Relaxed structures: Ga2AlBAs4

A uniaxial stress strained Ga2AlBAs4 along [1-100]. Positive strain is tensile. Indices refer to the conventional cell of the ordered crystal (P3m1). The atoms and the rest of the lattice relaxed, so that the only stress is the imposed one.

Ga2AlBAs4 (P3m1), -1.5% uniaxial strain along [1-100], relaxed in PBEsol:
{"group": "Cm", "cell": {"a": 6.54, "b": 3.853, "c": 12.836, "beta": 90.09}, "sites": [["Al", "2a", 0.1653, 0.5, 0.4897], ["As", "2a", 0.0014, 0, 0.4163], ["As", "2a", 0.003, 0, 0.9414], ["As", "2a", 0.1638, 0.5, 0.6801], ["As", "2a", 0.1666, 0.5, 0.2039], ["B", "2a", 0.4992, 0.5, 0.2535], ["Ga", "2a", 0.0002, 0, 0.7521], ["Ga", "2a", 0.1671, 0.5, 0.0129]]}

Ga2AlBAs4 (P3m1), -3% uniaxial strain along [1-100], relaxed in PBEsol:
{"group": "Cm", "cell": {"a": 6.441, "b": 3.874, "c": 12.856, "beta": 90.18}, "sites": [["Al", "2a", 0.1649, 0.5, 0.4899], ["As", "2a", 0.0038, 0, 0.4159], ["As", "2a", 0.0066, 0, 0.9412], ["As", "2a", 0.1599, 0.5, 0.6798], ["As", "2a", 0.1658, 0.5, 0.2039], ["B", "2a", 0.4983, 0.5, 0.2534], ["Ga", "2a", 0.168, 0.5, 0.0134], ["Ga", "2a", 0.4994, 0.5, 0.7525]]}

Ga2AlBAs4 (P3m1), -4.5% uniaxial strain along [1-100], relaxed in PBEsol:
{"group": "Cm", "cell": {"a": 6.341, "b": 3.897, "c": 12.874, "beta": 90.26}, "sites": [["Al", "2a", 0.1648, 0.5, 0.49], ["As", "2a", 0.007, 0, 0.4154], ["As", "2a", 0.0102, 0, 0.9411], ["As", "2a", 0.1555, 0.5, 0.6794], ["As", "2a", 0.1645, 0.5, 0.204], ["B", "2a", 0.4975, 0.5, 0.2533], ["Ga", "2a", 0.1686, 0.5, 0.0139], ["Ga", "2a", 0.4984, 0.5, 0.7529]]}

Ga2AlBAs4 (P3m1), -4.5% uniaxial strain along [1-100], other dimensions held, relaxed in PBEsol:
{"group": "Cm", "cell": {"a": 6.341, "b": 3.833, "c": 12.812, "beta": 90.0}, "sites": [["Al", "2a", 0.1646, 0.5, 0.4904], ["As", "2a", 0.0048, 0, 0.415], ["As", "2a", 0.008, 0, 0.9409], ["As", "2a", 0.1585, 0.5, 0.6793], ["As", "2a", 0.1655, 0.5, 0.2039], ["B", "2a", 0.4986, 0.5, 0.2529], ["Ga", "2a", 0.168, 0.5, 0.0143], ["Ga", "2a", 0.4986, 0.5, 0.7532]]}
